Crystal record: Ta3Te2 (I4/mmm)

The starting structure is a calculated one from the Alexandria database (agm002190224).

The geometry is from r2SCAN+D3(BJ) (our DFT code, 500 eV cutoff) under symmetry constraints. Values from rVV10 (our DFT code) follow a separate relaxation.

Computing times, on virtual CPUs of a shared AMD EPYC server
Method | k-points | One run
r2SCAN+D3(BJ) (our DFT code) | 10×10×10 | 52 s on 1 CPU
r2SCAN+D3(BJ) (VASP) | 10×10×10 | not given
rVV10 (our DFT code) | 10×10×10 | 33 s on 1 CPU
rMS-RPBEl (VASP) | 10×10×10 | not given
r2SCAN+rVV10 (VASP) | 10×10×10 | not given
HSE06+D3(BJ) (our DFT code) | 10×10×10 | 85 s on 12 CPUs
One run is the wall time to compute the 5-atom cell from scratch, at fixed geometry with those k-points, plus any analysis of its bands, orbitals and charges, which differs between methods.

The density of states is a broadened average over interpolated bands, and can be 20% or more from the value at the Fermi level itself. The k-mesh alone can make changes of about 3% in the density of states, so its trend here is hardly resolved.

data_Ta3Te2
_symmetry_space_group_name_H-M 'I4/mmm'
_symmetry_Int_Tables_number 139
_cell_length_a 3.469
_cell_length_b 3.469
_cell_length_c 18.377
_cell_angle_alpha 90
_cell_angle_beta 90
_cell_angle_gamma 90
loop_
_atom_site_label
_atom_site_fract_x
_atom_site_fract_y
_atom_site_fract_z
Te1 0 0 0.1636
Ta1 0 0 0
Ta2 0 0 0.4188

At 0 K, rVV10 finds no imaginary vibration at the zone centre.

Formation energy (eV/atom): r2SCAN+D3(BJ) gives −0.282, rVV10 gives −0.162
Volume per atom (Å³): r2SCAN+D3(BJ) gives 22.11, rVV10 gives 23.21
Bulk modulus (GPa): rVV10 gives 66
Density of states at E_F (states/eV per atom): r2SCAN+D3(BJ) gives 0.46, rVV10 gives 0.52
Shear modulus (GPa): rVV10 gives 29
Highest phonon at Γ (cm⁻¹): rVV10 gives 196

It has no band gap in r2SCAN+D3(BJ), and the states at the Fermi level are mainly Ta d. It has none in HSE06+D3(BJ) either.